Computed properties of Zr4SSeTe6 (Pm)

This crystal was derived from Mo4SSeTe6 (Pm; itself made from MoTe2 by substitution) by replacing Mo by Zr.

The geometry is from rev-vdW-DF2 (VASP, 450 eV cutoff) under symmetry constraints. Single-point runs followed with r2SCAN+rVV10 (VASP).

Computing times, on virtual CPUs of a shared server
Method | k-points | One run
rev-vdW-DF2 (VASP) | 5×9×2 | 2.7 min on 4 CPUs
r2SCAN+rVV10 (VASP) | 5×9×2 | 13 min on 2 CPUs
HSEsol (VASP) | 3×5×1 | 7.5 min on 6 CPUs
One run is the wall time to compute the 12-atom cell from scratch, at fixed geometry with those k-points, plus any analysis of its bands, orbitals and charges, which differs between methods.

An atom moved by 1.0 Å as the cell relaxed, so its bonds may not be those that it was built with. The density of states is a broadened average over interpolated bands, and can be 20% or more from the value at the Fermi level itself. The orbitals' densities at the program's own Fermi level add up to more than the rev-vdW-DF2 density of states. Two such values in three are over 10% too low, and some by half. The formation energy's elemental references include the S8 molecule.

The crystal is monoclinic (Pm). Its primitive cell in extended XYZ format, in Å:
12
Lattice="0 0.0075 6.6185 -3.8342 0 0 0 -13.2686 -0.0249" pbc="T T T"
S 0 -1.8 5.457
Se -1.917 -8.293 4.444
Zr 0 -3.211 3.315
Zr -1.917 -9.867 -0.001
Zr -1.917 -3.197 6.46
Zr 0 -9.903 3.409
Te 0 -8.038 1.157
Te -1.917 -1.386 2.137
Te -1.917 -5.058 2.127
Te 0 -11.739 1.143
Te 0 -5.215 5.437
Te -1.917 -11.861 4.476

Property | rev-vdW-DF2 | r2SCAN+rVV10
Formation energy (eV/atom) | −0.944 | n/a
Volume per atom (Å³) | 28.06 | n/a
Density of states within 0.4 eV of E_F (states/eV per atom) | 0.49 | 0.33

It has no band gap in rev-vdW-DF2, and the states at the Fermi level are mainly Zr d and Te p.